Relaxed structures: YSc2Ga2N5

In YSc2Ga2N5, every Ga atom was replaced by B, Al or In. Each began in the structure of YSc2Ga2N5, and the atoms and the lattice relaxed within its symmetry.

YSc2Ga2N5 (R3m), unstable to distortion according to a learned potential, relaxed in r2SCAN (VASP):
{"group": "R3m", "cell": {"a": 3.185, "c": 38.482}, "sites": [["Ga", "3a", 0, 0, 0.4007], ["Ga", "3a", 0, 0, 0.7965], ["N", "3a", 0, 0, 0.0982], ["N", "3a", 0, 0, 0.3029], ["N", "3a", 0, 0, 0.493], ["N", "3a", 0, 0, 0.7033], ["N", "3a", 0, 0, 0.9018], ["Sc", "3a", 0, 0, 0.0038], ["Sc", "3a", 0, 0, 0.6027], ["Y", "3a", 0, 0, 0.1972]]}

YSc2Ga2N5 (R3m), unstable to distortion according to a learned potential, relaxed in PBEsol (Quantum ESPRESSO):
{"group": "R3m", "cell": {"a": 3.168, "c": 38.205}, "sites": [["Ga", "3a", 0, 0, 0.4004], ["Ga", "3a", 0, 0, 0.7967], ["N", "3a", 0, 0, 0.0981], ["N", "3a", 0, 0, 0.3028], ["N", "3a", 0, 0, 0.4932], ["N", "3a", 0, 0, 0.7027], ["N", "3a", 0, 0, 0.9021], ["Sc", "3a", 0, 0, 0.0036], ["Sc", "3a", 0, 0, 0.6028], ["Y", "3a", 0, 0, 0.1975]]}

YSc2In2N5 (R3m), relaxed in r2SCAN (VASP):
{"group": "R3m", "cell": {"a": 3.3, "c": 39.992}, "sites": [["In", "3a", 0, 0, 0.3983], ["In", "3a", 0, 0, 0.7991], ["N", "3a", 0, 0, 0.0984], ["N", "3a", 0, 0, 0.3009], ["N", "3a", 0, 0, 0.4991], ["N", "3a", 0, 0, 0.6974], ["N", "3a", 0, 0, 0.9033], ["Sc", "3a", 0, 0, 0.0001], ["Sc", "3a", 0, 0, 0.6025], ["Y", "3a", 0, 0, 0.2008]]}

YSc2Al2N5 (R3m), held on the lattice of YSc2Ga2N5, relaxed in r2SCAN (VASP):
{"group": "R3m", "cell": {"a": 3.186, "c": 38.483}, "sites": [["Al", "3a", 0, 0, 0.4015], ["Al", "3a", 0, 0, 0.7954], ["N", "3a", 0, 0, 0.0983], ["N", "3a", 0, 0, 0.3034], ["N", "3a", 0, 0, 0.4911], ["N", "3a", 0, 0, 0.7054], ["N", "3a", 0, 0, 0.9015], ["Sc", "3a", 0, 0, 0.0045], ["Sc", "3a", 0, 0, 0.6026], ["Y", "3a", 0, 0, 0.1963]]}

YSc2Al2N5 (R3m), held on the lattice of YSc2Ga2N5, relaxed in PBEsol (Quantum ESPRESSO):
{"group": "R3m", "cell": {"a": 3.168, "c": 38.206}, "sites": [["Al", "3a", 0, 0, 0.4012], ["Al", "3a", 0, 0, 0.7956], ["N", "3a", 0, 0, 0.0982], ["N", "3a", 0, 0, 0.3033], ["N", "3a", 0, 0, 0.4914], ["N", "3a", 0, 0, 0.7048], ["N", "3a", 0, 0, 0.9018], ["Sc", "3a", 0, 0, 0.0043], ["Sc", "3a", 0, 0, 0.6027], ["Y", "3a", 0, 0, 0.1966]]}
